Relaxed structures: RuAl

One point defect at a time was put into RuAl: Al vacancy; Ru-on-Al antisite; B interstitial. The perfect cell has 32 atoms. Its lattice was held, and the atoms relaxed.

A neutral B interstitial in RuAl (Pm-3m), 32-atom cell, relaxed in PBEsol (Quantum ESPRESSO):
{"group": "I4/mmm", "cell": {"a": 8.415, "c": 11.901}, "sites": [["Al", "4e", 0, 0, 0.1193], ["Al", "4e", 0, 0, 0.3355], ["Al", "8g", 0, 0.5, 0.1212], ["Al", "16m", 0.2495, 0.2495, 0.3748], ["B", "2b", 0, 0, 0.5], ["Ru", "8i", 0, 0.2526, 0], ["Ru", "8j", 0, 0.2416, 0.5], ["Ru", "16n", 0, 0.2576, 0.246]]}
